Relaxed structures: MgCNi3

One point defect at a time was put into MgCNi3: C vacancy; Mg vacancy; Ni-on-Mg antisite. The perfect cell has 35 atoms. Its lattice was held, and the atoms relaxed.

MgCNi3 (Pm-3m), spin-polarized, relaxed in PBE:
{"group": "Pm-3m", "cell": {"a": 3.819}, "sites": [["C", "1b", 0.5, 0.5, 0.5], ["Mg", "1a", 0, 0, 0], ["Ni", "3c", 0, 0.5, 0.5]]}

A neutral C vacancy in MgCNi3 (Pm-3m), 35-atom cell, spin-polarized, relaxed in PBE:
{"group": "R-3", "cell": {"a": 14.288, "c": 6.614}, "sites": [["C", "18f", 0.0447, 0.8122, 0.6755], ["Mg", "3b", 0, 0, 0.5], ["Mg", "18f", 0.0469, 0.8111, 0.1651], ["Ni", "9d", 0, 0.5, 0.5], ["Ni", "18f", 0.0213, 0.4033, 0.8321], ["Ni", "18f", 0.0226, 0.9077, 0.8389], ["Ni", "18f", 0.0735, 0.217, 0.5001]]}

A neutral Mg vacancy in MgCNi3 (Pm-3m), 35-atom cell, spin-polarized, relaxed in PBE:
{"group": "R-3", "cell": {"a": 14.288, "c": 6.614}, "sites": [["C", "3b", 0, 0, 0.5], ["C", "18f", 0.0473, 0.8101, 0.1666], ["Mg", "18f", 0.0491, 0.8103, 0.6625], ["Ni", "9e", 0, 0.5, 0], ["Ni", "18f", 0.022, 0.4032, 0.337], ["Ni", "18f", 0.0254, 0.9085, 0.3263], ["Ni", "18f", 0.0691, 0.2084, 0.0009]]}

A neutral Ni-on-Mg antisite in MgCNi3 (Pm-3m), 35-atom cell, spin-polarized, relaxed in PBE:
{"group": "R-3", "cell": {"a": 14.288, "c": 6.614}, "sites": [["C", "3b", 0, 0, 0.5], ["C", "18f", 0.0473, 0.8093, 0.1673], ["Mg", "18f", 0.0524, 0.8134, 0.665], ["Ni", "3a", 0, 0, 0], ["Ni", "9e", 0, 0.5, 0], ["Ni", "18f", 0.0218, 0.398, 0.3318], ["Ni", "18f", 0.027, 0.911, 0.322], ["Ni", "18f", 0.0668, 0.2057, 0.004]]}
